Relaxed structures: IrNi4Zn5

In IrNi4Zn5, every Ir atom was replaced by Cu, Pd or Ag. Each began in the structure of IrNi4Zn5, and the atoms and the lattice relaxed within its symmetry.

CuNi4Zn5 (P4/mmm), relaxed in PBEsol:
{"group": "P4/mmm", "cell": {"a": 2.669, "c": 16.336}, "sites": [["Cu", "1a", 0, 0, 0], ["Ni", "2g", 0, 0, 0.2044], ["Ni", "2g", 0, 0, 0.4015], ["Zn", "1d", 0.5, 0.5, 0.5], ["Zn", "2h", 0.5, 0.5, 0.1061], ["Zn", "2h", 0.5, 0.5, 0.3032]]}

PdNi4Zn5 (P4/mmm), relaxed in PBEsol:
{"group": "P4/mmm", "cell": {"a": 2.738, "c": 15.914}, "sites": [["Ni", "2g", 0, 0, 0.2095], ["Ni", "2g", 0, 0, 0.4033], ["Pd", "1a", 0, 0, 0], ["Zn", "1d", 0.5, 0.5, 0.5], ["Zn", "2h", 0.5, 0.5, 0.1116], ["Zn", "2h", 0.5, 0.5, 0.3062]]}

AgNi4Zn5 (P4/mmm), relaxed in r2SCAN:
{"group": "P4/mmm", "cell": {"a": 2.723, "c": 16.671}, "sites": [["Ag", "1a", 0, 0, 0], ["Ni", "2g", 0, 0, 0.2178], ["Ni", "2g", 0, 0, 0.4061], ["Zn", "1d", 0.5, 0.5, 0.5], ["Zn", "2h", 0.5, 0.5, 0.1239], ["Zn", "2h", 0.5, 0.5, 0.3125]]}

AgNi4Zn5 (P4/mmm), relaxed in PBEsol:
{"group": "P4/mmm", "cell": {"a": 2.703, "c": 16.715}, "sites": [["Ag", "1a", 0, 0, 0], ["Ni", "2g", 0, 0, 0.2166], ["Ni", "2g", 0, 0, 0.4056], ["Zn", "1d", 0.5, 0.5, 0.5], ["Zn", "2h", 0.5, 0.5, 0.1222], ["Zn", "2h", 0.5, 0.5, 0.3115]]}
